Relaxed structures: BaSnO3

Superlattices of BaSnO3 and BaGeO3 were built with (001) interfaces. Each has n planes of Sn and then n of Ge, and n was varied. Each stands free: its atoms and lattice relaxed, so the two kinds of layer share one in-plane lattice. The two pure crystals are given unstrained, in the same structure.

Ba2SnGeO6 (P4/mmm), 2 + 2 superlattice, unstable to distortion according to a learned potential, relaxed in PBEsol (VASP):
{"group": "P4/mmm", "cell": {"a": 4.051, "c": 16.031}, "sites": [["Ba", "1c", 0.5, 0.5, 0], ["Ba", "1d", 0.5, 0.5, 0.5], ["Ba", "2h", 0.5, 0.5, 0.2388], ["Ge", "2g", 0, 0, 0.1194], ["O", "1a", 0, 0, 0], ["O", "1b", 0, 0, 0.5], ["O", "2g", 0, 0, 0.2365], ["O", "4i", 0, 0.5, 0.1201], ["O", "4i", 0, 0.5, 0.3699], ["Sn", "2g", 0, 0, 0.3693]]}

BaGeO3 (Pm-3m), unstable to distortion according to a learned potential, relaxed in PBEsol (VASP):
{"group": "Pm-3m", "cell": {"a": 3.925}, "sites": [["Ba", "1b", 0.5, 0.5, 0.5], ["Ge", "1a", 0, 0, 0], ["O", "3d", 0, 0, 0.5]]}
